Relaxed structures: YIn4N5

In YIn4N5, every N atom was replaced by P or As. Each began in the structure of YIn4N5, and the atoms and the lattice relaxed within its symmetry.

YIn4N5 (I-4m2), relaxed in r2SCAN+D3(BJ)-ATM (our DFT code):
{"group": "I-4m2", "cell": {"a": 3.58, "c": 24.976}, "sites": [["In", "4e", 0, 0, 0.2011], ["In", "4e", 0, 0, 0.3967], ["N", "2c", 0, 0.5, 0.25], ["N", "4f", 0, 0.5, 0.0536], ["N", "4f", 0, 0.5, 0.6524], ["Y", "2a", 0, 0, 0]]}

YIn4N5 (I-4m2), relaxed in r2SCAN-L (VASP):
{"group": "I-4m2", "cell": {"a": 3.602, "c": 25.095}, "sites": [["In", "4e", 0, 0, 0.2009], ["In", "4e", 0, 0, 0.3972], ["N", "2c", 0, 0.5, 0.25], ["N", "4f", 0, 0.5, 0.0529], ["N", "4f", 0, 0.5, 0.652], ["Y", "2a", 0, 0, 0]]}

YIn4N5 (I-4m2), relaxed in HISS (our DFT code):
{"group": "I-4m2", "cell": {"a": 3.55, "c": 24.882}, "sites": [["In", "4e", 0, 0, 0.2013], ["In", "4e", 0, 0, 0.3962], ["N", "2c", 0, 0.5, 0.25], ["N", "4f", 0, 0.5, 0.0542], ["N", "4f", 0, 0.5, 0.6527], ["Y", "2a", 0, 0, 0]]}

YIn4N5 (I-4m2), relaxed in LDA (SIESTA):
{"group": "I-4m2", "cell": {"a": 3.566, "c": 24.866}, "sites": [["In", "4e", 0, 0, 0.2009], ["In", "4e", 0, 0, 0.3974], ["N", "2c", 0, 0.5, 0.25], ["N", "4f", 0, 0.5, 0.0527], ["N", "4f", 0, 0.5, 0.6519], ["Y", "2a", 0, 0, 0]]}

YIn4P5 (I-4m2), relaxed in PBEsol (our DFT code):
{"group": "I-4m2", "cell": {"a": 4.197, "c": 29.957}, "sites": [["In", "4e", 0, 0, 0.2015], ["In", "4e", 0, 0, 0.3956], ["P", "2c", 0, 0.5, 0.25], ["P", "4f", 0, 0.5, 0.0556], ["P", "4f", 0, 0.5, 0.6531], ["Y", "2a", 0, 0, 0]]}

YIn4P5 (I-4m2), relaxed in r2SCAN+D3(BJ)-ATM (our DFT code):
{"group": "I-4m2", "cell": {"a": 4.207, "c": 30.023}, "sites": [["In", "4e", 0, 0, 0.2016], ["In", "4e", 0, 0, 0.3954], ["P", "2c", 0, 0.5, 0.25], ["P", "4f", 0, 0.5, 0.0559], ["P", "4f", 0, 0.5, 0.6533], ["Y", "2a", 0, 0, 0]]}

YIn4P5 (I-4m2), relaxed in HISS (our DFT code):
{"group": "I-4m2", "cell": {"a": 4.195, "c": 29.969}, "sites": [["In", "4e", 0, 0, 0.2017], ["In", "4e", 0, 0, 0.395], ["P", "2c", 0, 0.5, 0.25], ["P", "4f", 0, 0.5, 0.0565], ["P", "4f", 0, 0.5, 0.6535], ["Y", "2a", 0, 0, 0]]}

YIn4P5 (I-4m2), relaxed in HSE06 (our DFT code):
{"group": "I-4m2", "cell": {"a": 4.219, "c": 30.106}, "sites": [["In", "4e", 0, 0, 0.2016], ["In", "4e", 0, 0, 0.3954], ["P", "2c", 0, 0.5, 0.25], ["P", "4f", 0, 0.5, 0.0559], ["P", "4f", 0, 0.5, 0.6532], ["Y", "2a", 0, 0, 0]]}

YIn4As5 (I-4m2), relaxed in PBEsol (our DFT code):
{"group": "I-4m2", "cell": {"a": 4.34, "c": 30.957}, "sites": [["As", "2c", 0, 0.5, 0.25], ["As", "4f", 0, 0.5, 0.055], ["As", "4f", 0, 0.5, 0.6528], ["In", "4e", 0, 0, 0.2013], ["In", "4e", 0, 0, 0.3962], ["Y", "2a", 0, 0, 0]]}

YIn4As5 (I-4m2), relaxed in r2SCAN+D3(BJ)-ATM (our DFT code):
{"group": "I-4m2", "cell": {"a": 4.344, "c": 30.983}, "sites": [["As", "2c", 0, 0.5, 0.25], ["As", "4f", 0, 0.5, 0.0553], ["As", "4f", 0, 0.5, 0.653], ["In", "4e", 0, 0, 0.2014], ["In", "4e", 0, 0, 0.3958], ["Y", "2a", 0, 0, 0]]}

YIn4As5 (I-4m2), relaxed in HISS (our DFT code):
{"group": "I-4m2", "cell": {"a": 4.333, "c": 30.96}, "sites": [["As", "2c", 0, 0.5, 0.25], ["As", "4f", 0, 0.5, 0.056], ["As", "4f", 0, 0.5, 0.6532], ["In", "4e", 0, 0, 0.2016], ["In", "4e", 0, 0, 0.3954], ["Y", "2a", 0, 0, 0]]}

YIn4As5 (I-4m2), relaxed in HSE06 (our DFT code):
{"group": "I-4m2", "cell": {"a": 4.361, "c": 31.117}, "sites": [["As", "2c", 0, 0.5, 0.25], ["As", "4f", 0, 0.5, 0.0554], ["As", "4f", 0, 0.5, 0.6529], ["In", "4e", 0, 0, 0.2014], ["In", "4e", 0, 0, 0.3958], ["Y", "2a", 0, 0, 0]]}

YIn4As5 (I-4m2), relaxed in LDA (SIESTA):
{"group": "I-4m2", "cell": {"a": 4.311, "c": 30.718}, "sites": [["As", "2c", 0, 0.5, 0.25], ["As", "4f", 0, 0.5, 0.0546], ["As", "4f", 0, 0.5, 0.6526], ["In", "4e", 0, 0, 0.2012], ["In", "4e", 0, 0, 0.3964], ["Y", "2a", 0, 0, 0]]}
